Relaxed structures: Zn2SSe

Biaxial strain was applied to Zn2SSe in the (0001) plane. Positive strain is tensile. The atoms and the rest of the lattice relaxed, so that the only stress is the imposed one.

Zn2SSe (P3m1), relaxed in r2SCAN (VASP):
{"group": "P3m1", "cell": {"a": 3.9, "c": 6.411}, "sites": [["S", "1b", "1/3", "2/3", 0.113], ["Se", "1a", 0, 0, 0.6161], ["Zn", "1a", 0, 0, 0.9991], ["Zn", "1b", "1/3", "2/3", 0.4769]]}

Zn2SSe (P3m1), relaxed in OFR2 (VASP):
{"group": "P3m1", "cell": {"a": 3.883, "c": 6.39}, "sites": [["S", "1b", "1/3", "2/3", 0.1129], ["Se", "1a", 0, 0, 0.6163], ["Zn", "1a", 0, 0, 0.9992], ["Zn", "1b", "1/3", "2/3", 0.4767]]}

Zn2SSe (P3m1), -0.5% biaxial strain in the (0001) plane, relaxed in r2SCAN (VASP):
{"group": "P3m1", "cell": {"a": 3.881, "c": 6.428}, "sites": [["S", "1b", "1/3", "2/3", 0.1135], ["Se", "1a", 0, 0, 0.6168], ["Zn", "1a", 0, 0, 0.9987], ["Zn", "1b", "1/3", "2/3", 0.4761]]}

Zn2SSe (P3m1), -0.5% biaxial strain in the (0001) plane, relaxed in PBEsol (VASP):
{"group": "P3m1", "cell": {"a": 3.862, "c": 6.399}, "sites": [["S", "1b", "1/3", "2/3", 0.1133], ["Se", "1a", 0, 0, 0.6171], ["Zn", "1a", 0, 0, 0.9991], ["Zn", "1b", "1/3", "2/3", 0.4756]]}

Zn2SSe (P3m1), -0.5% biaxial strain in the (0001) plane, relaxed in OFR2 (VASP):
{"group": "P3m1", "cell": {"a": 3.863, "c": 6.408}, "sites": [["S", "1b", "1/3", "2/3", 0.1135], ["Se", "1a", 0, 0, 0.6171], ["Zn", "1a", 0, 0, 0.9985], ["Zn", "1b", "1/3", "2/3", 0.476]]}

Zn2SSe (P3m1), +0.5% biaxial strain in the (0001) plane, relaxed in r2SCAN (VASP):
{"group": "P3m1", "cell": {"a": 3.92, "c": 6.394}, "sites": [["S", "1b", "1/3", "2/3", 0.1125], ["Se", "1a", 0, 0, 0.6154], ["Zn", "1a", 0, 0, 0.9996], ["Zn", "1b", "1/3", "2/3", 0.4776]]}

Zn2SSe (P3m1), +0.5% biaxial strain in the (0001) plane, relaxed in PBEsol (VASP):
{"group": "P3m1", "cell": {"a": 3.9, "c": 6.36}, "sites": [["S", "1b", "1/3", "2/3", 0.1119], ["Se", "1a", 0, 0, 0.6155], ["Zn", "1a", 0, 0, 0.0005], ["Zn", "1b", "1/3", "2/3", 0.4772]]}

Zn2SSe (P3m1), +0.5% biaxial strain in the (0001) plane, relaxed in OFR2 (VASP):
{"group": "P3m1", "cell": {"a": 3.902, "c": 6.371}, "sites": [["S", "1b", "1/3", "2/3", 0.1122], ["Se", "1a", 0, 0, 0.6156], ["Zn", "1a", 0, 0, 0], ["Zn", "1b", "1/3", "2/3", 0.4773]]}

Zn2SSe (P3m1), +1% biaxial strain in the (0001) plane, relaxed in r2SCAN (VASP):
{"group": "P3m1", "cell": {"a": 3.94, "c": 6.377}, "sites": [["S", "1b", "1/3", "2/3", 0.1119], ["Se", "1a", 0, 0, 0.6147], ["Zn", "1a", 0, 0, 0.0002], ["Zn", "1b", "1/3", "2/3", 0.4782]]}

Zn2SSe (P3m1), +1% biaxial strain in the (0001) plane, relaxed in OFR2 (VASP):
{"group": "P3m1", "cell": {"a": 3.921, "c": 6.348}, "sites": [["S", "1b", "1/3", "2/3", 0.1114], ["Se", "1a", 0, 0, 0.6148], ["Zn", "1a", 0, 0, 0.0009], ["Zn", "1b", "1/3", "2/3", 0.4781]]}

Zn2SSe (P3m1), +1% biaxial strain in the (0001) plane, other dimensions held, relaxed in r2SCAN (VASP):
{"group": "P3m1", "cell": {"a": 3.94, "c": 6.412}, "sites": [["S", "1b", "1/3", "2/3", 0.1124], ["Se", "1a", 0, 0, 0.6151], ["Zn", "1a", 0, 0, 0.9997], ["Zn", "1b", "1/3", "2/3", 0.4779]]}

Zn2SSe (P3m1), +1% biaxial strain in the (0001) plane, other dimensions held, relaxed in PBEsol (VASP):
{"group": "P3m1", "cell": {"a": 3.92, "c": 6.38}, "sites": [["S", "1b", "1/3", "2/3", 0.1119], ["Se", "1a", 0, 0, 0.6152], ["Zn", "1a", 0, 0, 0.0005], ["Zn", "1b", "1/3", "2/3", 0.4775]]}

Zn2SSe (P3m1), +1% biaxial strain in the (0001) plane, other dimensions held, relaxed in OFR2 (VASP):
{"group": "P3m1", "cell": {"a": 3.921, "c": 6.389}, "sites": [["S", "1b", "1/3", "2/3", 0.1121], ["Se", "1a", 0, 0, 0.6152], ["Zn", "1a", 0, 0, 0.0001], ["Zn", "1b", "1/3", "2/3", 0.4777]]}
